Relaxed structures: Y2Cr2CSi2

Films of Y2Cr2CSi2 with (100) faces were cut to different thicknesses. Each has the bulk's composition, and bare surfaces. Indices refer to the conventional cell of the ordered crystal (C2/m). The in-plane lattice was held at the bulk's, and all atoms relaxed.

The (100) surface of Y2Cr2CSi2 (C2/m), 4.3 Å film, spin-polarized, relaxed in r2SCAN:
7
Lattice="6.9736 0 0 0 3.7231 0 0 0 16.4912" pbc="T T F"
Cr 2.273 1.862 6.527
Si 6.875 1.862 7.108
Y 4.739 0 7.549
C 3.069 1.862 8.246
Y 1.399 0 8.942
Si 6.236 1.862 9.383
Cr 3.864 1.862 9.964

The (100) surface of Y2Cr2CSi2 (C2/m), 4.3 Å film, spin-polarized, relaxed in PBEsol:
7
Lattice="6.908 0 0 0 3.6843 0 0 0 16.4912" pbc="T T F"
Cr 2.252 1.842 6.601
Si 6.822 1.842 7.105
Y 4.628 0 7.619
C 3.04 1.842 8.246
Y 1.451 0 8.873
Si 6.166 1.842 9.386
Cr 3.828 1.842 9.89

The (100) surface of Y2Cr2CSi2 (C2/m), 8.5 Å film, spin-polarized, relaxed in r2SCAN:
14
Lattice="6.9736 0 0 0 3.7231 0 0 0 20.7599" pbc="T T F"
Cr 2.259 1.862 6.474
Si 6.827 1.862 7.079
Y 4.657 0 7.598
C 3.091 1.862 8.242
Y 1.425 0 8.83
Si 6.155 1.862 9.449
Cr 3.774 1.862 9.968
Cr 5.431 0 10.792
Si 3.05 0 11.311
Y 0.807 1.862 11.93
C 6.114 0 12.518
Y 4.548 1.862 13.162
Si 2.379 0 13.681
Cr 6.947 0 14.286

The (100) surface of Y2Cr2CSi2 (C2/m), 8.5 Å film, spin-polarized, relaxed in PBEsol:
14
Lattice="6.908 0 0 0 3.6843 0 0 0 20.7599" pbc="T T F"
Cr 2.284 1.842 6.616
Si 6.811 1.842 7.029
Y 4.62 0 7.608
C 3.073 1.842 8.289
Y 1.467 0 8.856
Si 6.137 1.842 9.39
Cr 3.807 1.842 10.021
Cr 5.312 0 10.739
Si 2.982 0 11.37
Y 0.744 1.842 11.904
C 6.046 0 12.471
Y 4.499 1.842 13.152
Si 2.308 0 13.731
Cr 6.835 0 14.144

The (100) surface of Y2Cr2CSi2 (C2/m), 12.8 Å film, spin-polarized, relaxed in r2SCAN (doubtful):
21
Lattice="6.9736 0 0 0 3.7231 0 0 0 25.0286" pbc="T T F"
Cr 2.236 1.862 6.411
Si 6.801 1.862 7.009
Y 4.659 0 7.506
C 3.076 1.862 8.159
Y 1.395 0 8.78
Si 6.191 1.862 9.371
Cr 3.769 1.862 9.924
Cr 5.405 0 10.741
Si 2.996 0 11.301
Y 0.768 1.862 11.912
C 6.137 0 12.514
Y 4.532 1.862 13.116
Si 2.304 0 13.728
Cr 6.869 0 14.288
Cr 1.532 1.862 15.105
Si 6.083 1.862 15.658
Y 3.905 0 16.248
C 2.224 1.862 16.869
Y 0.642 0 17.522
Si 5.473 1.862 18.02
Cr 3.064 1.862 18.618

The (100) surface of Y2Cr2CSi2 (C2/m), 12.8 Å film, spin-polarized, relaxed in PBEsol:
21
Lattice="6.908 0 0 0 3.6843 0 0 0 25.0286" pbc="T T F"
Cr 2.297 1.842 6.609
Si 6.82 1.842 7.029
Y 4.628 0 7.616
C 3.082 1.842 8.288
Y 1.469 0 8.846
Si 6.141 1.842 9.4
Cr 3.816 1.842 10.017
Cr 5.346 0 10.765
Si 2.995 0 11.327
Y 0.757 1.842 11.889
C 6.079 0 12.514
Y 4.493 1.842 13.139
Si 2.256 0 13.702
Cr 6.812 0 14.264
Cr 1.435 1.842 15.011
Si 6.017 1.842 15.629
Y 3.781 0 16.183
C 2.169 1.842 16.741
Y 0.623 0 17.412
Si 5.339 1.842 18
Cr 2.954 1.842 18.42
